Computed properties of Ag2AuSbTe4 (I-42m)

This crystal was modelled from Ag2CuSbTe4 (I-42m) by replacing Cu by Au.

How was it computed?
We optimised the atoms and lattice with plane-wave r2SCAN in VASP, keeping the symmetry. For comparison we relaxed it with PBEsol (VASP), the machine-learned potential MACE-MPA-0 and BEEF-vdW (VASP).

Computing times, on virtual CPUs of a shared Intel Xeon server
Method | k-points | One run
r2SCAN (VASP) | 8×8×8 | not given
r2SCAN (GPAW) | 8×8×8 | 7.3 min on 8 CPUs
PBEsol (VASP) | 8×8×8 | not given
BEEF-vdW (VASP) | 8×8×8 | not given
HSE03 (VASP) | 4×4×4 | not given
MACE-MPA-0 | n/a | under 1 s on 1 CPU
One run is the wall time to compute the 8-atom cell from scratch, at fixed geometry with those k-points, plus any analysis of its bands, orbitals and charges, which differs between methods.

BEEF-vdW is a GGA with nonlocal correlation for dispersion forces, fitted with surface chemistry in mind. The density of states is a broadened average over interpolated bands, and can be 20% or more from the value at the Fermi level itself.

Where are the atoms?
The crystal is tetragonal (I-42m). Its primitive cell in POSCAR format:
Ag2AuSbTe4
1.0
-3.2006 3.2006 6.3907
3.2006 -3.2006 6.3907
3.2006 3.2006 -6.3907
Au Ag Sb Te
1 2 1 4
Direct
0 0 0
0.25 0.75 0.5
0.75 0.25 0.5
0.5 0.5 0
0.8834 0.3698 0
0.6302 0.6302 0.5137
0.3698 0.8834 0
0.1166 0.1166 0.4863

What does the calculation predict?
Property | r2SCAN | PBEsol | MACE-MPA-0 | BEEF-vdW
Formation energy (eV/atom) | −0.036 | 0.035 | −0.053 | −0.008
Volume per atom (Å³) | 32.73 | 31.74 | 33.95 | 34.77
Bulk modulus (GPa) | n/a | n/a | 36 | n/a
Density of states at E_F (states/eV per atom) | 0.27 | 0.36 | n/a | 0.40

It has no band gap in r2SCAN.

What is known of its stability?
At 0 K, MACE-MPA-0 finds no imaginary vibration in a supercell of 64 atoms.